Relaxed structures: MgTe

In MgTe, a fraction x of the Te atoms was replaced by S. Every composition used one cell of 8 atoms with 4 of these sites, and the atoms and the lattice relaxed.

MgTe (Cmc21), relaxed in HSE06 (VASP):
{"group": "Cmc2_1", "cell": {"a": 4.574, "b": 7.918, "c": 7.44}, "sites": [["Mg", "4a", 0, 0.3334, 0.5032], ["Te", "4a", 0, 0.3332, 0.1268]]}

MgTe (Cmc21), relaxed in r2SCAN (VASP):
{"group": "Cmc2_1", "cell": {"a": 4.573, "b": 7.919, "c": 7.451}, "sites": [["Mg", "4a", 0, 0.3334, 0.503], ["Te", "4a", 0, 0.3333, 0.127]]}

MgTe (Cmc21), relaxed in LAK (VASP):
{"group": "Cmc2_1", "cell": {"a": 4.609, "b": 7.981, "c": 7.541}, "sites": [["Mg", "4a", 0, 0.1669, 0.0025], ["Te", "4a", 0, 0.1665, 0.6275]]}

MgTe (Cmc21), relaxed in LDA (SIESTA):
{"group": "Cmc2_1", "cell": {"a": 4.543, "b": 7.865, "c": 7.372}, "sites": [["Mg", "4a", 0, 0.3333, 0.5035], ["Te", "4a", 0, 0.3333, 0.1265]]}

Mg4Te3S (Cm), relaxed in HSE06 (VASP):
{"group": "Cm", "cell": {"a": 16.286, "b": 4.436, "c": 7.662, "beta": 118.04}, "sites": [["Mg", "2a", 0.0144, 0, 0.3552], ["Mg", "2a", 0.233, 0.5, 0.4208], ["Mg", "2a", 0.2474, 0, 0.887], ["Mg", "2a", 0.4982, 0, 0.8288], ["S", "2a", 0.1875, 0, 0.5212], ["Te", "2a", 0.1893, 0.5, 0.0175], ["Te", "2a", 0.4277, 0.5, 0.5941], ["Te", "2a", 0.4426, 0, 0.1153]]}

Mg4Te3S (Cm), relaxed in PBEsol (VASP):
{"group": "Cm", "cell": {"a": 16.215, "b": 4.431, "c": 7.64, "beta": 118.08}, "sites": [["Mg", "2a", 0.0144, 0, 0.3579], ["Mg", "2a", 0.2308, 0.5, 0.4184], ["Mg", "2a", 0.2484, 0, 0.8866], ["Mg", "2a", 0.4984, 0, 0.8283], ["S", "2a", 0.1877, 0, 0.5207], ["Te", "2a", 0.1903, 0.5, 0.0168], ["Te", "2a", 0.4262, 0.5, 0.5937], ["Te", "2a", 0.4438, 0, 0.1176]]}

Mg4Te3S (Cm), relaxed in LAK (VASP):
{"group": "Cm", "cell": {"a": 16.461, "b": 4.461, "c": 7.711, "beta": 117.91}, "sites": [["Mg", "2a", 0.0151, 0, 0.355], ["Mg", "2a", 0.2343, 0.5, 0.4227], ["Mg", "2a", 0.2472, 0, 0.8864], ["Mg", "2a", 0.4981, 0, 0.8292], ["S", "2a", 0.1871, 0, 0.5214], ["Te", "2a", 0.1885, 0.5, 0.0169], ["Te", "2a", 0.428, 0.5, 0.594], ["Te", "2a", 0.4418, 0, 0.1145]]}

Mg2TeS (Cm), relaxed in HSE06 (VASP):
{"group": "Cm", "cell": {"a": 15.707, "b": 4.308, "c": 7.408, "beta": 118.08}, "sites": [["Mg", "2a", 0.0138, 0, 0.3807], ["Mg", "2a", 0.2486, 0.5, 0.4293], ["Mg", "2a", 0.2487, 0, 0.8926], ["Mg", "2a", 0.4803, 0, 0.7892], ["S", "2a", 0.1946, 0, 0.5242], ["S", "2a", 0.4294, 0.5, 0.5959], ["Te", "2a", 0.179, 0.5, 0.0058], ["Te", "2a", 0.4456, 0, 0.1224]]}

Mg2TeS (Cm), relaxed in PBEsol (VASP):
{"group": "Cm", "cell": {"a": 15.602, "b": 4.314, "c": 7.366, "beta": 117.92}, "sites": [["Mg", "2a", 0.0158, 0, 0.6436], ["Mg", "2a", 0.2467, 0.5, 0.0686], ["Mg", "2a", 0.2506, 0, 0.6071], ["Mg", "2a", 0.4774, 0, 0.1683], ["S", "2a", 0.1962, 0, 0.869], ["S", "2a", 0.4278, 0.5, 0.26], ["Te", "2a", 0.1774, 0.5, 0.3556], ["Te", "2a", 0.4482, 0, 0.7679]]}

Mg2TeS (Cm), relaxed in r2SCAN (VASP):
{"group": "Cm", "cell": {"a": 15.712, "b": 4.31, "c": 7.393, "beta": 118.01}, "sites": [["Mg", "2a", 0.0143, 0, 0.6463], ["Mg", "2a", 0.2487, 0.5, 0.0685], ["Mg", "2a", 0.249, 0, 0.6055], ["Mg", "2a", 0.4799, 0, 0.1707], ["S", "2a", 0.1948, 0, 0.866], ["S", "2a", 0.4291, 0.5, 0.2621], ["Te", "2a", 0.1785, 0.5, 0.3531], ["Te", "2a", 0.4457, 0, 0.7678]]}

Mg2TeS (Cm), relaxed in LAK (VASP):
{"group": "Cm", "cell": {"a": 15.824, "b": 4.319, "c": 7.445, "beta": 117.84}, "sites": [["Mg", "2a", 0.0141, 0, 0.3787], ["Mg", "2a", 0.2478, 0, 0.8918], ["Mg", "2a", 0.2502, 0.5, 0.4326], ["Mg", "2a", 0.4809, 0, 0.7887], ["S", "2a", 0.1943, 0, 0.5253], ["S", "2a", 0.4298, 0.5, 0.595], ["Te", "2a", 0.1788, 0.5, 0.0081], ["Te", "2a", 0.4442, 0, 0.1198]]}

Mg2TeS (Cm), relaxed in LDA (SIESTA):
{"group": "Cm", "cell": {"a": 15.449, "b": 4.319, "c": 7.314, "beta": 117.57}, "sites": [["Mg", "2a", 0.0166, 0, 0.6412], ["Mg", "2a", 0.2451, 0.5, 0.0704], ["Mg", "2a", 0.2518, 0, 0.6074], ["Mg", "2a", 0.4761, 0, 0.1653], ["S", "2a", 0.1972, 0, 0.8719], ["S", "2a", 0.4269, 0.5, 0.2574], ["Te", "2a", 0.1766, 0.5, 0.3602], ["Te", "2a", 0.4498, 0, 0.7663]]}

Mg4TeS3 (Cm), relaxed in HSE06 (VASP):
{"group": "Cm", "cell": {"a": 15.162, "b": 4.165, "c": 7.183, "beta": 117.86}, "sites": [["Mg", "2a", 0.0136, 0, 0.3699], ["Mg", "2a", 0.2314, 0, 0.9016], ["Mg", "2a", 0.2486, 0.5, 0.4092], ["Mg", "2a", 0.4976, 0, 0.8094], ["S", "2a", 0.1809, 0.5, 0.0136], ["S", "2a", 0.1958, 0, 0.5266], ["S", "2a", 0.4372, 0.5, 0.6029], ["Te", "2a", 0.435, 0, 0.1067]]}

Mg4TeS3 (Cm), relaxed in LAK (VASP):
{"group": "Cm", "cell": {"a": 15.259, "b": 4.17, "c": 7.196, "beta": 117.8}, "sites": [["Mg", "2a", 0.0137, 0, 0.3703], ["Mg", "2a", 0.2314, 0, 0.9017], ["Mg", "2a", 0.2493, 0.5, 0.4106], ["Mg", "2a", 0.4982, 0, 0.8096], ["S", "2a", 0.1805, 0.5, 0.0136], ["S", "2a", 0.195, 0, 0.526], ["S", "2a", 0.4373, 0.5, 0.6026], ["Te", "2a", 0.4344, 0, 0.1055]]}

MgS (Cmc21), relaxed in HSE06 (VASP):
{"group": "Cmc2_1", "cell": {"a": 4.026, "b": 6.977, "c": 6.447}, "sites": [["Mg", "4a", 0, 0.3333, 0.9945], ["S", "4a", 0, 0.3334, 0.3755]]}

MgS (started in Cmc21), relaxed in PBEsol (VASP):
{"group": "P6_3mc", "cell": {"a": 4.026, "c": 6.418}, "sites": [["Mg", "2b", "1/3", "2/3", 0.0061], ["S", "2b", "1/3", "2/3", 0.6239]]}

MgS (started in Cmc21), relaxed in r2SCAN (VASP):
{"group": "P6_3mc", "cell": {"a": 4.021, "c": 6.446}, "sites": [["Mg", "2b", "1/3", "2/3", 0.0053], ["S", "2b", "1/3", "2/3", 0.6247]]}

MgS (Cmc21), relaxed in LAK (VASP):
{"group": "Cmc2_1", "cell": {"a": 4.02, "b": 6.962, "c": 6.475}, "sites": [["Mg", "4a", 0, 0.3334, 0.5046], ["S", "4a", 0, 0.3333, 0.1254]]}
